Relaxed structures: ScP

In ScP, every Sc atom was replaced by Ga or In. Each began in the structure of ScP, and the atoms and the lattice relaxed within its symmetry.

GaP (Fm-3m), relaxed in TM (VASP):
{"group": "Fm-3m", "cell": {"a": 5.055}, "sites": [["Ga", "4a", 0, 0, 0], ["P", "4b", 0, 0, 0.5]]}

InP (Fm-3m), relaxed in MS2 (GPAW):
{"group": "Fm-3m", "cell": {"a": 5.468}, "sites": [["In", "4a", 0, 0, 0], ["P", "4b", 0, 0, 0.5]]}

InP (Fm-3m), held on the lattice of ScP, relaxed in r2SCAN (our DFT code):
{"group": "Fm-3m", "cell": {"a": 5.318}, "sites": [["In", "4a", 0, 0, 0], ["P", "4b", 0, 0, 0.5]]}

InP (Fm-3m), held on the lattice of ScP, relaxed in PBEsol (Quantum ESPRESSO):
{"group": "Fm-3m", "cell": {"a": 5.249}, "sites": [["In", "4a", 0, 0, 0], ["P", "4b", 0, 0, 0.5]]}

InP (Fm-3m), held on the lattice of ScP, relaxed in TM (VASP):
{"group": "Fm-3m", "cell": {"a": 5.288}, "sites": [["In", "4a", 0, 0, 0], ["P", "4b", 0, 0, 0.5]]}

InP (Fm-3m), held on the lattice of ScP, relaxed in MS2 (GPAW):
{"group": "Fm-3m", "cell": {"a": 5.319}, "sites": [["In", "4a", 0, 0, 0], ["P", "4b", 0, 0, 0.5]]}

InP (Fm-3m), held on the lattice of ScP, relaxed in HSE06 (our DFT code):
{"group": "Fm-3m", "cell": {"a": 5.307}, "sites": [["In", "4a", 0, 0, 0], ["P", "4b", 0, 0, 0.5]]}
